Computed properties of Mo3Pt5 (Pmm2)

This crystal was derived from Mo3Pd5 (Pmm2) by replacing Pd by Pt.

How was it computed?
Our DFT code relaxed the cell in r2SCAN, with our DFT code's soft PAW datasets, plane waves to 500 eV, Gaussian smearing of 0.1 eV. A copy was also relaxed with the hybrid HSE06 (our DFT code) and the machine-learned potential PET-OMat-S.

Computing times, on virtual CPUs of a shared AMD EPYC server
Method | k-points | One run
r2SCAN (our DFT code) | 10×7×7 | 2.7 min on 1 CPU
r2SCAN (VASP) | 10×7×7 | not given
r2SCAN (our DFT code, second run) | 10×7×7 | 81 s on 1 CPU
HSE06 (our DFT code) | 8×6×6 | 3.1 min on 8 CPUs
PET-OMat-S | n/a | under 1 s on 1 CPU
One run is the wall time to compute the 8-atom cell from scratch, at fixed geometry with those k-points, plus any analysis of its bands, orbitals and charges, which differs between methods.

HSE06 tends to make a metal's bands too wide and its moments too large, so a GGA is often nearer to measurement. The density of states is a broadened average over interpolated bands, and can be 20% or more from the value at the Fermi level itself.

Where are the atoms?
data_Mo3Pt5
_symmetry_space_group_name_H-M 'Pmm2'
_symmetry_Int_Tables_number 25
_cell_length_a 3.948
_cell_length_b 5.5
_cell_length_c 5.645
_cell_angle_alpha 90
_cell_angle_beta 90
_cell_angle_gamma 90
loop_
_atom_site_label
_atom_site_fract_x
_atom_site_fract_y
_atom_site_fract_z
Mo1 0 0 0.9875
Mo2 0.5 0.2313 0.255
Pt1 0 0 0.501
Pt2 0 0.5 0.0231
Pt3 0 0.5 0.5004
Pt4 0.5 0.2471 0.7659

What is known of its stability?
At 0 K, PET-OMat-S finds no imaginary vibration in a supercell of 64 atoms.

What does the calculation predict?
Formation energy (eV/atom): r2SCAN gives −0.236, HSE06 gives −0.255, PET-OMat-S gives −0.239
Volume per atom (Å³): r2SCAN gives 15.32, HSE06 gives 15.18, PET-OMat-S gives 15.52
Bulk modulus (GPa): PET-OMat-S gives 243
Density of states at E_F (states/eV per atom): r2SCAN gives 0.83, HSE06 gives 0.55

It has no band gap in r2SCAN, and the states at the Fermi level are mainly Mo d and Pt d. It has none in HSE06 either.